Relaxed structures: Na3SbO4

The amount of N in Na3SbO4 was varied, by putting it in place of one O atom (5-fold site) in cells of 32 and 16 atoms. In each cell the atoms and the lattice relaxed.

Na3SbO4 (P2/c), relaxed in r2SCAN (VASP):
{"group": "P2/c", "cell": {"a": 5.764, "b": 6.558, "c": 5.42, "beta": 109.43}, "sites": [["Na", "2e", 0, 0.3849, 0.75], ["Na", "2f", 0.5, 0.1251, 0.75], ["Na", "2f", 0.5, 0.399, 0.25], ["O", "4g", 0.1968, 0.0967, 0.9988], ["O", "4g", 0.228, 0.334, 0.4599], ["Sb", "2e", 0, 0.1317, 0.25]]}

N substituting for O (5-fold site) in Na3SbO4 (P2/c), 6.25% N, spin-polarized, relaxed in r2SCAN (VASP):
32
Lattice="3.9293 -0.0023 5.1569 0.0035 6.5886 -0.0056 -7.6493 -0.0084 5.0587" pbc="T T T"
Sb -0.45 0.874 1.268
Na -0.459 4.061 1.279
O 0.462 2.209 2.359
O -2.071 0.643 2.547
O 0.207 5.983 2.519
O -2.31 4.381 2.745
Na -4.321 0.826 3.823
Na 1.508 0.807 3.834
Na -1.433 2.497 3.817
Na -4.291 3.958 3.79
Sb -1.4 5.742 3.816
Na 1.581 3.894 3.865
O -6.251 4.391 4.855
N -0.448 4.355 4.933
O -6.501 0.638 5.055
O -0.717 0.631 5.135
O -3.016 5.982 5.089
O 2.803 5.96 5.141
O -3.261 2.197 5.306
O 2.544 2.191 5.346
Na -5.228 2.621 6.343
Sb -2.336 0.864 6.388
Na 0.568 2.563 6.414
Na -2.374 4.042 6.403
Na -5.221 5.758 6.357
Na 0.619 5.784 6.416
O -1.412 2.183 7.479
O -3.934 0.629 7.66
O -1.654 5.947 7.656
O -4.174 4.389 7.852
Na -3.248 2.529 8.936
Sb -3.248 5.719 8.933

N substituting for O (5-fold site) in Na3SbO4 (P2/c), 6.25% N, spin-polarized, relaxed in PBE (VASP):
32
Lattice="4.0043 0.0068 5.2435 0.0113 6.7127 0.0001 -7.7984 -0.013 5.146" pbc="T T T"
Sb -0.456 0.881 1.29
Na -0.46 4.131 1.307
O 0.478 2.235 2.385
O -2.102 0.646 2.59
O 0.216 6.097 2.573
O -2.348 4.472 2.816
Na -4.408 0.842 3.892
Na 1.535 0.836 3.912
Na -1.462 2.537 3.882
Na 1.609 4.035 3.934
Na -4.371 4.08 3.853
Sb -1.418 5.858 3.89
O -6.361 4.481 4.931
N -0.455 4.45 5.006
O -6.636 0.642 5.144
O -0.734 0.638 5.231
O -3.061 6.101 5.176
O 2.871 6.081 5.23
O -3.327 2.226 5.41
O 2.588 2.228 5.456
Sb -2.383 0.874 6.498
Na -5.329 2.635 6.454
Na 0.565 2.596 6.507
Na -2.407 4.117 6.501
Na -5.315 5.865 6.471
Na 0.635 5.897 6.541
O -1.436 2.213 7.591
O -4.003 0.64 7.787
O -1.686 6.062 7.797
O -4.25 4.487 8.002
Na -3.308 2.585 9.088
Sb -3.306 5.836 9.089

N substituting for O (5-fold site) in Na3SbO4 (P2/c), 12.5% N, spin-polarized, relaxed in r2SCAN (VASP):
16
Lattice="-1.8654 -0.0101 5.1186 5.8114 0.0045 0.0512 0.0052 6.6223 -0.0111" pbc="T T T"
O 1.155 0.649 0.019
O 4.417 2.21 0.245
Sb -0.463 0.88 1.274
Na 2.435 2.58 1.299
Na 5.299 4.08 1.335
Na 2.483 5.82 1.312
O 0.448 2.207 2.377
O 0.201 6.014 2.513
O 3.731 0.648 2.607
O 3.503 4.416 2.801
Na 1.487 0.81 3.867
Na 4.389 2.513 3.877
Na 1.576 3.921 3.851
Sb 4.411 5.781 3.869
N -0.449 4.385 4.934
O 2.798 6.026 5.141

N substituting for O (5-fold site) in Na3SbO4 (P2/c), 12.5% N, spin-polarized, relaxed in PBE (VASP):
16
Lattice="-1.9027 -0.0054 5.2063 5.9235 0.0226 0.0505 0.0256 6.7544 0.0025" pbc="T T T"
O 1.174 0.654 0.026
O 4.499 2.257 0.268
Sb -0.47 0.886 1.298
Na 2.462 2.614 1.295
Na 5.428 4.171 1.369
Na 2.553 5.946 1.353
O 0.462 2.235 2.402
O 3.812 0.668 2.65
O 0.225 6.135 2.577
O 3.595 4.533 2.876
Na 1.509 0.855 3.94
Na 4.469 2.575 3.938
Na 1.623 4.087 3.929
Sb 4.52 5.923 3.951
N -0.444 4.485 5.016
O 2.878 6.171 5.236
